Orthorhombic LuFeSi2 from first principles

The starting structure is that of LuRuB2 (Pnma), with Ru replaced by Fe, and B replaced by Si.

VASP relaxed the atoms and the lattice in PBE, with PBE PAW potentials (Si, Fe_pv, Lu_3), a 520 eV cutoff, Gaussian smearing of 0.1 eV and 4×4×5 k-points along the computed cell's own vectors. The spins are collinear and spin–orbit coupling is left out, so no moment has an orbital part. An atom's moment is the part within a sphere round it, so the atoms' moments needn't add up to the cell's.

Computing times, on virtual CPUs of a shared server
Method | k-points | Work | Runs | Total CPU time
PBE (VASP) | 4×4×5 | 1 cell of 16 atoms, relaxed | 5 | 2.1 h
A total includes any relaxation, mostly from another method's geometry, and further runs for band edges, spin states, other properties or references, whose cells and meshes can differ.

The atoms moved far, or the cell changed much in shape, as it relaxed. So its bonds may not be those of the starting structure. The PBE formation energy is against the pure elements, each relaxed by the same method, and has no fitted corrections. In a test on known compounds, such values lay typically 0.05 eV per atom from measured enthalpies, and over 0.18 in one case of ten. It doesn't show whether the crystal is stable against other compounds.

Property | Method and value
Net spin moment of the 16-atom cell | PBE gives 0.00 μB
Formation energy | PBE gives −0.581 eV/atom
Volume | PBE gives 15.19 Å³ per atom

In PBE the state given has no atom with a moment of 0.1 μB or more, and no gap or one of under 0.1 eV. Its spins started with sizes of 3 μB on Fe. The crystal was first relaxed from a start with parallel spins, and two other patterns of signs were then tried at that geometry. Both ended with much the same moments as the first. An order that wasn't tried may lie lower. The relaxation kept the symmetry of the atoms and their starting spins. Any distortions of under 0.02 Å were then averaged out.

The crystal is orthorhombic, Pnma (No. 62), with a = 7.399 Å, b = 6.201 Å, c = 5.299 Å. These and the sites are of the conventional cell, and the computed one has 16 atoms.

Element | Site | Position | Spin moment in PBE (μB)
Si | 8d | 0.1696, 0.5596, 0.3859 | 0.00
Fe | 4c | 0.1093, 1/4, 0.6400 | 0.00
Lu | 4c | 0.4548, 1/4, 0.3846 | 0.00